Computed properties of Cs2NiIClBr2 (Pm)

This crystal was built from Cs2PtCl2Br2 (Pmm2) by replacing 50% of the Cl by I in an ordered pattern, then replacing Pt by Ni.

The geometry is from HSE06 (our DFT code, 420 eV cutoff) under symmetry constraints. Values from r2SCAN (our DFT code) and the machine-learned potential PET-OMat-S follow a separate relaxation.

Computing times, on virtual CPUs of a shared Intel Xeon server
Method | k-points | One run
HSE06 (our DFT code) | 4×2×2 | 3.4 min on 1 CPU
r2SCAN (our DFT code) | 6×4×4 | 3.7 min on 2 CPUs
r2SCAN+rVV10 (our DFT code) | 6×4×4 | 3 min on 1 CPU
RS-DDH (VASP) | 3×2×2 | not given
PET-OMat-S | n/a | under 1 s on 1 CPU
PBEsol+DMFT (w2dynamics) | 8×4×4 | not given
One run is the wall time to compute the 7-atom cell from scratch, at fixed geometry with those k-points, plus any analysis of its bands, orbitals and charges, which differs between methods. One run of RS-DDH (VASP) leaves out the run for its permittivity. Semilocal runs correct the energies, forces and stresses of HSE06 (our DFT code) for a coarse k-mesh, and a single run's time leaves them out. DMFT's k-points and times are for primitive cells, which can have fewer atoms, and one run covers its bands and all the iterations of its loop.

The properties listed below are for a state with no moment on Ni. Spin-orbit coupling is left out of the properties listed below, though the crystal holds I. The formation energy's elemental references include the Br2 molecule and the I2 molecule. The HSE06 k-mesh is coarse, which can put its gap about 0.05 eV off.

The crystal is monoclinic (Pm). Its primitive cell in fractional coordinates:
a, b, c = 4.895, 7.92, 7.919 Å; α, β, γ = 84.29°, 90°, 90°
I 0.5 0.2358 0.2447
Cl 0.5 0.8089 0.2965
Br 0.5 0.1956 0.6839
Br 0.5 0.7735 0.7072
Cs 0 0.9734 0.9836
Cs 0 0.5162 0.4913
Ni 0.5 0.9967 0.4838

Band gap (eV): HSE06 gives 2.78, r2SCAN gives 0.88
Formation energy (eV/atom): HSE06 gives −1.438, r2SCAN gives −1.444, PET-OMat-S gives −1.301
Volume per atom (Å³): HSE06 gives 43.64, r2SCAN gives 42.21, PET-OMat-S gives 43.83
Bulk modulus (GPa): HSE06 gives 8, r2SCAN gives 10, PET-OMat-S gives 8
Shear modulus (GPa): HSE06 gives 5, r2SCAN gives 6, PET-OMat-S gives 5
Debye temperature from elasticity (K): HSE06 gives 113, r2SCAN gives 120, PET-OMat-S gives 109

The hybrid RS-DDH in the program VASP disagrees on the band gap, giving 4.29 eV. Dynamical mean-field theory (PBEsol+DMFT in w2dynamics; U = 8.9 eV and J = 0.93 eV on Ni d; a static U of 3 eV on Br p and 4 eV on Cl p and 3 eV on I p) describes the paramagnet at 600 K. Such results depend on U and J, and a gap is typically 0.6 eV off. The paramagnet is an insulator, whose states are 32% Ni d just below the gap and 62% just above. It has a gap of about 3.3 eV and unscreened d moments of up to 1.8 μB.

At 0 K, PBEsol in our DFT code finds no imaginary vibration at the zone centre.